Relaxed structures: TiAlB4

Biaxial strain was applied to TiAlB4 in the (11-20) plane. Positive strain is tensile. The atoms and the rest of the lattice relaxed, so that the only stress is the imposed one.

TiAlB4 (P6/mmm), relaxed in r2SCAN (VASP):
{"group": "P6/mmm", "cell": {"a": 3.002, "c": 13.062}, "sites": [["Al", "2e", 0, 0, 0.1261], ["B", "2c", "1/3", "2/3", 0], ["B", "2d", "1/3", "2/3", 0.5], ["B", "4h", "1/3", "2/3", 0.248], ["Ti", "2e", 0, 0, 0.3784]]}

TiAlB4 (P6/mmm), relaxed in PBEsol (VASP):
{"group": "P6/mmm", "cell": {"a": 3.0, "c": 12.982}, "sites": [["Al", "2e", 0, 0, 0.1268], ["B", "2c", "1/3", "2/3", 0], ["B", "2d", "1/3", "2/3", 0.5], ["B", "4h", "1/3", "2/3", 0.2504], ["Ti", "2e", 0, 0, 0.3791]]}

TiAlB4 (P6/mmm), -3% biaxial strain in the (11-20) plane, relaxed in r2SCAN (VASP):
{"group": "Cmmm", "cell": {"a": 3.02, "b": 5.043, "c": 12.67}, "sites": [["Al", "4k", 0, 0, 0.3744], ["B", "4i", 0, 0.3326, 0], ["B", "4j", 0, 0.3326, 0.5], ["B", "8n", 0, 0.3325, 0.2528], ["Ti", "4k", 0, 0, 0.1224]]}

TiAlB4 (P6/mmm), -3% biaxial strain in the (11-20) plane, relaxed in PBEsol (VASP):
{"group": "Cmmm", "cell": {"a": 3.019, "b": 5.041, "c": 12.593}, "sites": [["Al", "4k", 0, 0, 0.3736], ["B", "4i", 0, 0.3324, 0], ["B", "4j", 0, 0.3324, 0.5], ["B", "8n", 0, 0.3324, 0.2508], ["Ti", "4k", 0, 0, 0.1218]]}

TiAlB4 (P6/mmm), -1.5% biaxial strain in the (11-20) plane, relaxed in r2SCAN (VASP):
{"group": "Cmmm", "cell": {"a": 3.01, "b": 5.121, "c": 12.866}, "sites": [["Al", "4k", 0, 0, 0.3742], ["B", "4i", 0, 0.333, 0], ["B", "4j", 0, 0.333, 0.5], ["B", "8n", 0, 0.333, 0.2525], ["Ti", "4k", 0, 0, 0.122]]}

TiAlB4 (P6/mmm), -1.5% biaxial strain in the (11-20) plane, relaxed in PBEsol (VASP):
{"group": "Cmmm", "cell": {"a": 3.009, "b": 5.119, "c": 12.787}, "sites": [["Al", "4k", 0, 0, 0.3734], ["B", "4i", 0, 0.3329, 0], ["B", "4j", 0, 0.333, 0.5], ["B", "8n", 0, 0.3329, 0.2501], ["Ti", "4k", 0, 0, 0.1213]]}

TiAlB4 (P6/mmm), +1.5% biaxial strain in the (11-20) plane, relaxed in r2SCAN (VASP):
{"group": "Cmmm", "cell": {"a": 2.994, "b": 5.277, "c": 13.258}, "sites": [["Al", "4k", 0, 0, 0.3738], ["B", "4i", 0, 0.3336, 0], ["B", "4j", 0, 0.3335, 0.5], ["B", "8n", 0, 0.3337, 0.2515], ["Ti", "4k", 0, 0, 0.1212]]}

TiAlB4 (P6/mmm), +1.5% biaxial strain in the (11-20) plane, relaxed in PBEsol (VASP):
{"group": "Cmmm", "cell": {"a": 2.992, "b": 5.274, "c": 13.177}, "sites": [["Al", "4k", 0, 0, 0.373], ["B", "4i", 0, 0.3337, 0], ["B", "4j", 0, 0.3336, 0.5], ["B", "8n", 0, 0.3338, 0.2489], ["Ti", "4k", 0, 0, 0.1205]]}

TiAlB4 (P6/mmm), +3% biaxial strain in the (11-20) plane, relaxed in r2SCAN (VASP):
{"group": "Cmmm", "cell": {"a": 2.987, "b": 5.355, "c": 13.454}, "sites": [["Al", "4k", 0, 0, 0.3735], ["B", "4i", 0, 0.3339, 0], ["B", "4j", 0, 0.3335, 0.5], ["B", "8n", 0, 0.334, 0.2509], ["Ti", "4k", 0, 0, 0.1207]]}

TiAlB4 (P6/mmm), +3% biaxial strain in the (11-20) plane, relaxed in PBEsol (VASP):
{"group": "Cmmm", "cell": {"a": 2.983, "b": 5.352, "c": 13.372}, "sites": [["Al", "4k", 0, 0, 0.3727], ["B", "4i", 0, 0.334, 0], ["B", "4j", 0, 0.3337, 0.5], ["B", "8n", 0, 0.3342, 0.2482], ["Ti", "4k", 0, 0, 0.12]]}

TiAlB4 (P6/mmm), +3% biaxial strain in the (11-20) plane, other dimensions held, relaxed in r2SCAN (VASP):
{"group": "Cmmm", "cell": {"a": 3.002, "b": 5.355, "c": 13.454}, "sites": [["Al", "4k", 0, 0, 0.3734], ["B", "4i", 0, 0.3338, 0], ["B", "4j", 0, 0.3335, 0.5], ["B", "8n", 0, 0.3338, 0.2508], ["Ti", "4k", 0, 0, 0.1206]]}

TiAlB4 (P6/mmm), +3% biaxial strain in the (11-20) plane, other dimensions held, relaxed in PBEsol (VASP):
{"group": "Cmmm", "cell": {"a": 3.0, "b": 5.352, "c": 13.372}, "sites": [["Al", "4k", 0, 0, 0.3726], ["B", "4i", 0, 0.3339, 0], ["B", "4j", 0, 0.3337, 0.5], ["B", "8n", 0, 0.3341, 0.248], ["Ti", "4k", 0, 0, 0.1199]]}
